Relaxed structures: NbWS3Se

Biaxial strain was applied to NbWS3Se in the (0001) plane. Positive strain is tensile. The atoms and the rest of the lattice relaxed, so that the only stress is the imposed one.

NbWS3Se (P3m1), -0.8% biaxial strain in the (0001) plane, relaxed in PBE+D3(BJ) (GPAW):
{"group": "P3m1", "cell": {"a": 3.229, "c": 12.14}, "sites": [["Nb", "1a", 0, 0, 0.2521], ["S", "1a", 0, 0, 0.617], ["S", "1c", "2/3", "1/3", 0.121], ["S", "1c", "2/3", "1/3", 0.3828], ["Se", "1a", 0, 0, 0.8843], ["W", "1c", "2/3", "1/3", 0.7429]]}

NbWS3Se (P3m1), -1.6% biaxial strain in the (0001) plane, relaxed in PBE+D3(BJ) (GPAW):
{"group": "P3m1", "cell": {"a": 3.203, "c": 12.162}, "sites": [["Nb", "1a", 0, 0, 0.2521], ["S", "1a", 0, 0, 0.6164], ["S", "1c", "2/3", "1/3", 0.1205], ["S", "1c", "2/3", "1/3", 0.3834], ["Se", "1a", 0, 0, 0.8848], ["W", "1c", "2/3", "1/3", 0.7429]]}

NbWS3Se (P3m1), -2.4% biaxial strain in the (0001) plane, other dimensions held, relaxed in PBE+D3(BJ) (GPAW):
{"group": "P3m1", "cell": {"a": 3.177, "c": 12.119}, "sites": [["Nb", "1a", 0, 0, 0.2521], ["S", "1a", 0, 0, 0.6151], ["S", "1c", "2/3", "1/3", 0.1193], ["S", "1c", "2/3", "1/3", 0.3846], ["Se", "1a", 0, 0, 0.886], ["W", "1c", "2/3", "1/3", 0.7429]]}
